Relaxed structures: Rb3KCu2Sb2

A uniaxial stress strained Rb3KCu2Sb2 along [100]. Positive strain is tensile. Indices refer to the conventional cell of the ordered crystal (Pm). The atoms and the rest of the lattice relaxed, so that the only stress is the imposed one.

Rb3KCu2Sb2 (Pm), relaxed in r2SCAN (VASP):
{"group": "Pm", "cell": {"a": 6.544, "b": 6.52, "c": 6.996, "beta": 108.49}, "sites": [["Cu", "2c", 0.4753, 0.2477, 0.8087], ["K", "1b", 0.2906, 0.5, 0.3262], ["Rb", "1a", 0.6519, 0, 0.3021], ["Rb", "1a", 0.9944, 0, 0.979], ["Rb", "1b", 0.9554, 0.5, 0.6496], ["Sb", "1a", 0.2431, 0, 0.5625], ["Sb", "1b", 0.6954, 0.5, 0.0591]]}

Rb3KCu2Sb2 (Pm), -1.2% uniaxial strain along [100], relaxed in r2SCAN (VASP):
{"group": "Pm", "cell": {"a": 6.463, "b": 6.527, "c": 7.06, "beta": 108.51}, "sites": [["Cu", "2c", 0.4748, 0.2524, 0.8082], ["K", "1b", 0.2876, 0.5, 0.3278], ["Rb", "1a", 0.6538, 0, 0.2982], ["Rb", "1a", 0.9974, 0, 0.9768], ["Rb", "1b", 0.9498, 0.5, 0.6506], ["Sb", "1a", 0.2482, 0, 0.5637], ["Sb", "1b", 0.6948, 0.5, 0.0624]]}

Rb3KCu2Sb2 (Pm), -1.2% uniaxial strain along [100], relaxed in PBEsol (VASP):
{"group": "Pm", "cell": {"a": 6.441, "b": 6.401, "c": 6.952, "beta": 108.25}, "sites": [["Cu", "2c", 0.4752, 0.2491, 0.8093], ["K", "1b", 0.2908, 0.5, 0.3241], ["Rb", "1a", 0.6515, 0, 0.3025], ["Rb", "1a", 0.9967, 0, 0.9782], ["Rb", "1b", 0.9509, 0.5, 0.6487], ["Sb", "1a", 0.2403, 0, 0.5607], ["Sb", "1b", 0.7006, 0.5, 0.0631]]}

Rb3KCu2Sb2 (Pm), -2.4% uniaxial strain along [100], relaxed in r2SCAN (VASP):
{"group": "Pm", "cell": {"a": 6.384, "b": 6.514, "c": 7.139, "beta": 108.35}, "sites": [["Cu", "2c", 0.476, 0.247, 0.8095], ["K", "1b", 0.2839, 0.5, 0.3303], ["Rb", "1a", 0.0046, 0, 0.976], ["Rb", "1a", 0.6568, 0, 0.2962], ["Rb", "1b", 0.9462, 0.5, 0.653], ["Sb", "1a", 0.2495, 0, 0.5608], ["Sb", "1b", 0.6884, 0.5, 0.0608]]}

Rb3KCu2Sb2 (Pm), -2.4% uniaxial strain along [100], relaxed in PBEsol (VASP):
{"group": "Pm", "cell": {"a": 6.363, "b": 6.393, "c": 7.022, "beta": 108.12}, "sites": [["Cu", "2c", 0.4757, 0.2473, 0.8099], ["K", "1b", 0.2876, 0.5, 0.3262], ["Rb", "1a", 0.0026, 0, 0.9773], ["Rb", "1a", 0.6538, 0, 0.2998], ["Rb", "1b", 0.9469, 0.5, 0.6505], ["Sb", "1a", 0.2424, 0, 0.5593], ["Sb", "1b", 0.6966, 0.5, 0.0631]]}

Rb3KCu2Sb2 (Pm), -3.6% uniaxial strain along [100], relaxed in r2SCAN (VASP):
{"group": "Pm", "cell": {"a": 6.306, "b": 6.505, "c": 7.221, "beta": 108.27}, "sites": [["Cu", "2c", 0.4763, 0.2462, 0.8105], ["K", "1b", 0.2801, 0.5, 0.3317], ["Rb", "1a", 0.0093, 0, 0.9738], ["Rb", "1a", 0.6596, 0, 0.2932], ["Rb", "1b", 0.9415, 0.5, 0.6546], ["Sb", "1a", 0.2539, 0, 0.5603], ["Sb", "1b", 0.6841, 0.5, 0.0614]]}

Rb3KCu2Sb2 (Pm), -3.6% uniaxial strain along [100], relaxed in PBEsol (VASP):
{"group": "Pm", "cell": {"a": 6.285, "b": 6.394, "c": 7.094, "beta": 108.08}, "sites": [["Cu", "2c", 0.4762, 0.2466, 0.8105], ["K", "1b", 0.2847, 0.5, 0.3285], ["Rb", "1a", 0.0059, 0, 0.9747], ["Rb", "1a", 0.656, 0, 0.2967], ["Rb", "1b", 0.9434, 0.5, 0.6527], ["Sb", "1a", 0.246, 0, 0.5587], ["Sb", "1b", 0.6929, 0.5, 0.0637]]}

Rb3KCu2Sb2 (Pm), -3.6% uniaxial strain along [100], other dimensions held, relaxed in r2SCAN (VASP):
{"group": "Pm", "cell": {"a": 6.305, "b": 6.516, "c": 6.976, "beta": 107.84}, "sites": [["Cu", "2c", 0.475, 0.253, 0.808], ["K", "1b", 0.2861, 0.5, 0.3281], ["Rb", "1a", 0.0022, 0, 0.9775], ["Rb", "1a", 0.6549, 0, 0.2967], ["Rb", "1b", 0.9451, 0.5, 0.6502], ["Sb", "1a", 0.2485, 0, 0.5624], ["Sb", "1b", 0.6945, 0.5, 0.065]]}

Rb3KCu2Sb2 (Pm), -3.6% uniaxial strain along [100], other dimensions held, relaxed in PBEsol (VASP):
{"group": "Pm", "cell": {"a": 6.285, "b": 6.38, "c": 6.877, "beta": 107.57}, "sites": [["Cu", "2c", 0.4765, 0.245, 0.8103], ["K", "1b", 0.2885, 0.5, 0.3245], ["Rb", "1a", 0.0034, 0, 0.9791], ["Rb", "1a", 0.6528, 0, 0.3014], ["Rb", "1b", 0.9468, 0.5, 0.649], ["Sb", "1a", 0.2386, 0, 0.5571], ["Sb", "1b", 0.6983, 0.5, 0.0642]]}
